Relaxed structures: InSbTe3

Sheets with different numbers of (0001) layers were taken from layered InSbTe3, stacked as in the bulk. Each sheet stands free in vacuum, and its atoms and in-plane lattice relaxed.

A sheet of InSbTe3 (R3m), 1 layer, relaxed in PBE+D3(BJ) (VASP):
5
Lattice="4.2488 0 0 -2.1244 3.6796 0 0 0 20.0877" pbc="T T F"
Te 2.124 1.227 6.482
In 0 2.453 7.987
Te 0 0 9.945
Sb 2.124 1.227 11.907
Te 0 2.453 13.618

A sheet of InSbTe3 (R3m), 2 layers, relaxed in PBE+D3(BJ) (VASP):
10
Lattice="4.2605 0 0 -2.1302 3.6897 0 0 0 29.7766" pbc="T T F"
Te 2.13 1.23 6.426
In 0 2.46 7.925
Te 0 0 9.882
Sb 2.13 1.23 11.837
Te 0 2.46 13.552
Te 0 0 16.234
In 2.13 1.23 17.762
Te 0 2.46 19.692
Sb 0 0 21.657
Te 2.13 1.23 23.357
